Trigonal HfMo2C3 from first principles

HfMo2C3 was built from HfNb2C3 (P-3m1) by replacing Nb by Mo.

Method
Our DFT code relaxed the cell in r2SCAN, with our DFT code's soft PAW datasets, plane waves to 500 eV, Gaussian smearing of 0.1 eV. A copy was also relaxed with PBEsol (our DFT code).

Computing times, on virtual CPUs of a shared AMD EPYC server
Method | k-points | One run
r2SCAN (our DFT code) | 12×12×5 | 33 s on 1 CPU
PBEsol (our DFT code) | 12×12×5 | 24 s on 1 CPU
LAK (VASP) | 12×12×5 | not given
HSE06 (our DFT code) | 10×10×4 | 59 s on 2 CPUs
HISS+SOC (our DFT code) | 10×10×4 | 2.2 min on 8 CPUs
PBEsol+DMFT (w2dynamics) | 18×18×6 | not given
One run is the wall time to compute the 6-atom cell from scratch, at fixed geometry with those k-points, plus any analysis of its bands, orbitals and charges, which differs between methods. DMFT's k-points and times are for primitive cells, which can have fewer atoms, and one run covers its bands and all the iterations of its loop.

A machine-learned potential finds that this structure, once disturbed, distorts and gains at least 9 meV per atom. The formation energy's elemental references include diamond-cubic C. The plasma energy is the unscreened one, from the bands' slopes on the Fermi surface, which was sampled on a fine grid of its own, and not on the k-mesh. It is not the plasmon's energy, which is shifted by transitions between bands. Among metals that have been measured, Drude fits to optical data mostly come within 10% of such values for simple and noble metals. They are up to about 40% lower for transition metals and their compounds, and lower still for strongly correlated ones. The mean over directions is a root mean square. Spin-orbit coupling can matter with Hf: in tests on metals with 5d elements, it lowered the plasma energy by 5% typically and 17% at most. The product ρλ of resistivity and mean free path follows from the Fermi surface alone, which was sampled on a fine grid of its own, and not on the k-mesh. It assumes one mean free path λ for all electrons, and gives neither ρ nor λ by itself. The smaller it is, the less resistivity a thin film's or wire's surfaces add. As a guide to real films it is rough: among metals that have been measured, fits to resistivity against thickness match it for some, and are larger for most, at times tenfold. The mean over directions is a harmonic one. Spin-orbit coupling can matter with Hf: in tests on W and Pt, it raised ρλ by 10 to 25%.

Structure
Trigonal, P-3m1 (No. 164), with a = 3.130 Å, c = 7.752 Å
C 1b (0, 0, 1/2), 2d (2/3, 1/3, 0.177)
Mo 2d (1/3, 2/3, 0.336)
Hf 1a (0, 0, 0)

Properties
Property | Method and value
Formation energy (eV/atom) | r2SCAN gives −0.331, PBEsol gives −0.308
Volume per atom (Å³) | r2SCAN gives 10.96, PBEsol gives 10.75
Drude plasma energy (mean over directions), in eV | r2SCAN gives 4.78, PBEsol gives 4.87
Resistivity times mean free path, ρλ (mean over directions), in 10⁻¹⁶ Ω m² | r2SCAN gives 9.68, PBEsol gives 9.42

It has no band gap in r2SCAN, and the states at the Fermi level are mainly Mo d. It has none in HSE06 or HISS+SOC either. Dynamical mean-field theory (PBEsol+DMFT in w2dynamics; U = 3.2 eV and J = 0.53 eV on Mo d) describes the paramagnet at 600 K. Such results depend on U and J. The paramagnet is a Fermi liquid. It has a mass enhancement of 1.1 and no large unscreened d moment.

Stability
At 0 K, PBEsol finds no imaginary vibration at the zone centre, though the machine-learned potential SevenNet-l3i5 finds it unstable, with imaginary vibration in a supercell of 24 atoms (down to 60i cm⁻¹).